Relaxed structures: TiReFeCo

Films of TiReFeCo with (110) faces were cut to different thicknesses. Each has the bulk's composition, and bare surfaces. The in-plane lattice was held at the bulk's, and all atoms relaxed.

The (110) surface of TiReFeCo (P4mm), 4.2 Å film, spin-polarized, relaxed in LDA (VASP):
8
Lattice="5.6512 0 0 0 4.1628 0 0 0 15.0789" pbc="T T F"
Co 1.331 0 6.324
Ti 4.393 0 6.352
Fe 0.074 2.081 6.747
Re 2.679 2.081 6.774
Fe 0.074 0 8.332
Re 2.679 0 8.305
Ti 4.393 2.081 8.727
Co 1.331 2.081 8.755

The (110) surface of TiReFeCo (P4mm), 6.2 Å film, spin-polarized, relaxed in LDA (VASP):
12
Lattice="5.6512 0 0 0 4.1628 0 0 0 17.1577" pbc="T T F"
Ti 4.414 0 6.384
Co 1.482 0 6.555
Fe 0.02 2.081 6.644
Re 2.696 2.081 6.57
Re 2.664 0 8.579
Fe 5.566 0 8.579
Co 1.326 2.081 8.579
Ti 4.304 2.081 8.579
Fe 0.02 2.081 10.514
Co 1.482 0 10.602
Re 2.696 2.081 10.588
Ti 4.414 0 10.774

The (110) surface of TiReFeCo (P4mm), 8.3 Å film, spin-polarized, relaxed in LDA (VASP):
16
Lattice="5.6512 0 0 0 4.1628 0 0 0 19.2366" pbc="T T F"
Ti 4.377 0 6.293
Co 1.535 0 6.396
Fe 0.078 2.081 6.683
Re 2.573 2.081 6.711
Fe 0.065 0 8.16
Re 2.694 0 8.533
Ti 4.412 2.081 8.583
Co 1.22 2.081 8.848
Co 1.22 0 10.389
Ti 4.412 0 10.654
Re 2.694 2.081 10.703
Fe 0.065 2.081 11.077
Re 2.573 0 12.526
Fe 0.078 0 12.554
Co 1.535 2.081 12.841
Ti 4.377 2.081 12.944
